Trigonal Sb3Al3N2As4 from first principles

This crystal was built from In3Al3N2P4 (P3m1; itself made from InP by substitution) by replacing P by As, then replacing In by Sb.

PBEsol: plane-wave DFT (VASP), gave the structure
MACE-MPA-0: machine-learned potential, relaxed for itself

Computing times, on virtual CPUs of a shared server
Method | k-points | One run
PBEsol (VASP) | 10×10×2 | 6 min on 1 CPU
r2SCAN (VASP) | 10×10×2 | 21 min on 4 CPUs
MACE-MPA-0 | n/a | under 1 s on 1 CPU
One run is the wall time to compute the 12-atom cell from scratch, at fixed geometry with those k-points, plus any analysis of its bands, orbitals and charges, which differs between methods.

The cell's proportions changed by 33% as it relaxed. A machine-learned potential finds that this structure, once disturbed, distorts and gains at least 33 meV per atom. The density of states is a broadened average over interpolated bands, and can be 20% or more from the value at the Fermi level itself.

The crystal is trigonal, P3m1 (No. 156), with a = 3.587 Å, c = 24.025 Å. Its sites are N 1b (1/3, 2/3, 0.3118), 1b (1/3, 2/3, 0.9326); Al 1a (0, 0, 0.3163), 1b (1/3, 2/3, 0.8538), 1a (0, 0, 0.7032); As 1a (0, 0, 0.1072), 1b (1/3, 2/3, 0.6503), 1a (0, 0, 0.4280), 1a (0, 0, 0.8058); Sb 1b (1/3, 2/3, 0.1753), 1a (0, 0, 0.9713), 1b (1/3, 2/3, 0.4944).

Formation energy (eV/atom): PBEsol gives 0.058, MACE-MPA-0 gives −0.018
Volume per atom (Å³): PBEsol gives 22.31, MACE-MPA-0 gives 23.05
Density of states within 0.4 eV of E_F (states/eV per atom): PBEsol gives 0.27

It has no band gap in PBEsol, and the states at the Fermi level are mainly As p and Sb p.

At 0 K, MACE-MPA-0 finds a vibration that is very soft or unstable. In PBEsol it is unstable against its elements.